Relaxed structures: InSn

In InSn, every Sn atom was replaced by Al or Zn. Each began in the structure of InSn, and the atoms and the lattice relaxed within its symmetry.

InSn (Pmmn), relaxed in PBEsol (our DFT code) (doubtful):
{"group": "Pmmn", "origin": 2, "cell": {"a": 3.246, "b": 5.521, "c": 5.779}, "sites": [["In", "2a", 0.25, 0.25, 0.9118], ["Sn", "2b", 0.25, 0.75, 0.5909]]}

InSn (Pmmn), relaxed in SG4 (VASP):
{"group": "Pmmn", "origin": 2, "cell": {"a": 3.228, "b": 5.491, "c": 5.78}, "sites": [["In", "2a", 0.25, 0.25, 0.9119], ["Sn", "2b", 0.25, 0.75, 0.5903]]}

InSn (Pmmn), relaxed in optB86b-vdW (VASP):
{"group": "Pmmn", "origin": 2, "cell": {"a": 3.387, "b": 5.589, "c": 5.684}, "sites": [["In", "2a", 0.25, 0.25, 0.9256], ["Sn", "2b", 0.25, 0.75, 0.5777]]}

InSn (Pmmn), relaxed in HSE06 (our DFT code):
{"group": "Pmmn", "origin": 2, "cell": {"a": 3.208, "b": 5.736, "c": 5.83}, "sites": [["In", "2a", 0.25, 0.25, 0.868], ["Sn", "2b", 0.25, 0.75, 0.6402]]}

InAl (Pmmn), unstable to distortion according to a learned potential, relaxed in PBEsol (our DFT code):
{"group": "Pmmn", "origin": 2, "cell": {"a": 2.957, "b": 4.264, "c": 7.048}, "sites": [["Al", "2b", 0.25, 0.75, 0.5691], ["In", "2a", 0.25, 0.25, 0.8591]]}

InAl (Pmmn), unstable to distortion according to a learned potential, relaxed in SG4 (VASP):
{"group": "Pmmn", "origin": 2, "cell": {"a": 2.955, "b": 4.262, "c": 6.999}, "sites": [["Al", "2b", 0.25, 0.75, 0.5693], ["In", "2a", 0.25, 0.25, 0.8599]]}

InAl (Pmmn), unstable to distortion according to a learned potential, relaxed in HSE06 (our DFT code):
{"group": "Pmmn", "origin": 2, "cell": {"a": 3.004, "b": 4.332, "c": 7.048}, "sites": [["Al", "2b", 0.25, 0.75, 0.5608], ["In", "2a", 0.25, 0.25, 0.8546]]}

InZn (Pmmn), unstable to distortion according to a learned potential, relaxed in PBEsol (our DFT code) (doubtful):
{"group": "Pmmn", "origin": 2, "cell": {"a": 3.356, "b": 5.263, "c": 4.603}, "sites": [["In", "2a", 0.25, 0.25, 0.8776], ["Zn", "2b", 0.25, 0.75, 0.6137]]}

InZn (Pmmn), unstable to distortion according to a learned potential, relaxed in SG4 (VASP):
{"group": "Pmmn", "origin": 2, "cell": {"a": 3.323, "b": 5.239, "c": 4.632}, "sites": [["In", "2a", 0.25, 0.25, 0.8821], ["Zn", "2b", 0.25, 0.75, 0.6091]]}

InZn (Pmmn), unstable to distortion according to a learned potential, relaxed in optB86b-vdW (VASP):
{"group": "Pmmn", "origin": 2, "cell": {"a": 3.436, "b": 5.341, "c": 4.633}, "sites": [["In", "2a", 0.25, 0.25, 0.8765], ["Zn", "2b", 0.25, 0.75, 0.6148]]}

InZn (Pmmn), unstable to distortion according to a learned potential, relaxed in r2SCAN (our DFT code) (doubtful: it relaxed to a cell whose proportions differ from the given one's by over 8%):
{"group": "Pmmn", "origin": 2, "cell": {"a": 3.266, "b": 5.637, "c": 4.58}, "sites": [["In", "2a", 0.25, 0.25, 0.8605], ["Zn", "2b", 0.25, 0.75, 0.6363]]}

InZn (Pmmn), unstable to distortion according to a learned potential, relaxed in HSE06 (our DFT code):
{"group": "Pmmn", "origin": 2, "cell": {"a": 3.323, "b": 5.475, "c": 4.715}, "sites": [["In", "2a", 0.25, 0.25, 0.8818], ["Zn", "2b", 0.25, 0.75, 0.6142]]}

InZn (Pmmn), held on the lattice of InSn, relaxed in PBEsol (our DFT code):
{"group": "Pmmn", "origin": 2, "cell": {"a": 3.245, "b": 5.518, "c": 5.783}, "sites": [["In", "2a", 0.25, 0.25, 0.8305], ["Zn", "2b", 0.25, 0.75, 0.651]]}

InZn (Pmmn), held on the lattice of InSn, relaxed in SG4 (VASP):
{"group": "Pmmn", "origin": 2, "cell": {"a": 3.23, "b": 5.493, "c": 5.777}, "sites": [["In", "2a", 0.25, 0.25, 0.8565], ["Zn", "2b", 0.25, 0.75, 0.6194]]}

InZn (Pmmn), held on the lattice of InSn, relaxed in HSE06 (our DFT code):
{"group": "Pmmn", "origin": 2, "cell": {"a": 3.207, "b": 5.736, "c": 5.832}, "sites": [["In", "2a", 0.25, 0.25, 0.8363], ["Zn", "2b", 0.25, 0.75, 0.6528]]}
